Relaxed structures: SrAg2S2

Films of SrAg2S2 with (0001) faces were cut to different thicknesses. Each has the bulk's composition, and bare surfaces. Indices refer to the conventional cell of the ordered crystal (P-3m1). The in-plane lattice was held at the bulk's, and all atoms relaxed.

SrAg2S2 (P-3m1), relaxed in HSE06 (our DFT code):
{"group": "P-3m1", "cell": {"a": 4.299, "c": 7.011}, "sites": [["Ag", "2d", "1/3", "2/3", 0.3753], ["S", "2d", "1/3", "2/3", 0.7601], ["Sr", "1a", 0, 0, 0]]}

The (0001) surface of SrAg2S2 (P-3m1), 6.9 Å film, relaxed in HSE06 (our DFT code):
5
Lattice="4.2988 0 0 -2.1494 3.7229 0 0 0 18.1547" pbc="T T F"
Ag 0 2.482 6.744
S 2.149 1.241 7.312
Sr 0 0 9.077
S 0 2.482 10.843
Ag 2.149 1.241 11.411

The (0001) surface of SrAg2S2 (P-3m1), 6.9 Å film, relaxed in PBEsol (VASP):
5
Lattice="4.2219 0 0 -2.1109 3.6562 0 0 0 18.1547" pbc="T T F"
Ag 0 2.437 6.834
S 2.111 1.219 7.288
Sr 0 0 9.077
S 0 2.437 10.866
Ag 2.111 1.219 11.321

The (0001) surface of SrAg2S2 (P-3m1), 6.9 Å film, relaxed in r2SCAN (our DFT code):
5
Lattice="4.2832 0 0 -2.1416 3.7094 0 0 0 18.1547" pbc="T T F"
Ag 0 2.473 6.777
S 2.142 1.236 7.299
Sr 0 0 9.077
S 0 2.473 10.855
Ag 2.142 1.236 11.378

The (0001) surface of SrAg2S2 (P-3m1), 13.8 Å film, relaxed in HSE06 (our DFT code):
10
Lattice="4.2988 0 0 -2.1494 3.7229 0 0 0 25.0443" pbc="T T F"
Ag 0 2.482 6.685
S 2.149 1.241 7.252
Sr 0 0 9.018
S 0 2.482 10.699
Ag 2.149 1.241 11.648
Ag 0 2.482 13.397
S 2.149 1.241 14.345
Sr 0 0 16.026
S 0 2.482 17.792
Ag 2.149 1.241 18.36

The (0001) surface of SrAg2S2 (P-3m1), 13.8 Å film, relaxed in PBEsol (VASP):
10
Lattice="4.2219 0 0 -2.1109 3.6562 0 0 0 25.0443" pbc="T T F"
Ag 0 2.437 6.835
S 2.111 1.219 7.285
Sr 0 0 9.075
S 0 2.437 10.751
Ag 2.111 1.219 11.653
Ag 0 2.437 13.391
S 2.111 1.219 14.293
Sr 0 0 15.969
S 0 2.437 17.759
Ag 2.111 1.219 18.209

The (0001) surface of SrAg2S2 (P-3m1), 13.8 Å film, relaxed in r2SCAN (our DFT code):
10
Lattice="4.2832 0 0 -2.1416 3.7094 0 0 0 25.0443" pbc="T T F"
Ag 0 2.473 6.713
S 2.142 1.236 7.235
Sr 0 0 9.013
S 0 2.473 10.695
Ag 2.142 1.236 11.672
Ag 0 2.473 13.372
S 2.142 1.236 14.349
Sr 0 0 16.031
S 0 2.473 17.809
Ag 2.142 1.236 18.331

The (0001) surface of SrAg2S2 (P-3m1), 20.7 Å film, relaxed in HSE06 (our DFT code):
15
Lattice="4.2988 0 0 -2.1494 3.7229 0 0 0 31.9339" pbc="T T F"
Ag 0 2.482 6.624
S 2.149 1.241 7.191
Sr 0 0 8.958
S 0 2.482 10.638
Ag 2.149 1.241 11.587
Ag 0 2.482 13.336
S 2.149 1.241 14.285
Sr 0 0 15.967
S 0 2.482 17.649
Ag 2.149 1.241 18.598
Ag 0 2.482 20.347
S 2.149 1.241 21.296
Sr 0 0 22.976
S 0 2.482 24.743
Ag 2.149 1.241 25.31

The (0001) surface of SrAg2S2 (P-3m1), 20.7 Å film, relaxed in PBEsol (VASP):
15
Lattice="4.2219 0 0 -2.1109 3.6562 0 0 0 31.9339" pbc="T T F"
Ag 0 2.437 6.827
S 2.111 1.219 7.278
Sr 0 0 9.069
S 0 2.437 10.745
Ag 2.111 1.219 11.648
Ag 0 2.437 13.383
S 2.111 1.219 14.289
Sr 0 0 15.967
S 0 2.437 17.645
Ag 2.111 1.219 18.551
Ag 0 2.437 20.286
S 2.111 1.219 21.189
Sr 0 0 22.865
S 0 2.437 24.656
Ag 2.111 1.219 25.107

The (0001) surface of SrAg2S2 (P-3m1), 20.7 Å film, relaxed in r2SCAN (our DFT code):
15
Lattice="4.2832 0 0 -2.1416 3.7094 0 0 0 31.9339" pbc="T T F"
Ag 0 2.473 6.648
S 2.142 1.236 7.17
Sr 0 0 8.948
S 0 2.473 10.63
Ag 2.142 1.236 11.607
Ag 0 2.473 13.307
S 2.142 1.236 14.285
Sr 0 0 15.967
S 0 2.473 17.649
Ag 2.142 1.236 18.627
Ag 0 2.473 20.327
S 2.142 1.236 21.304
Sr 0 0 22.986
S 0 2.473 24.764
Ag 2.142 1.236 25.286
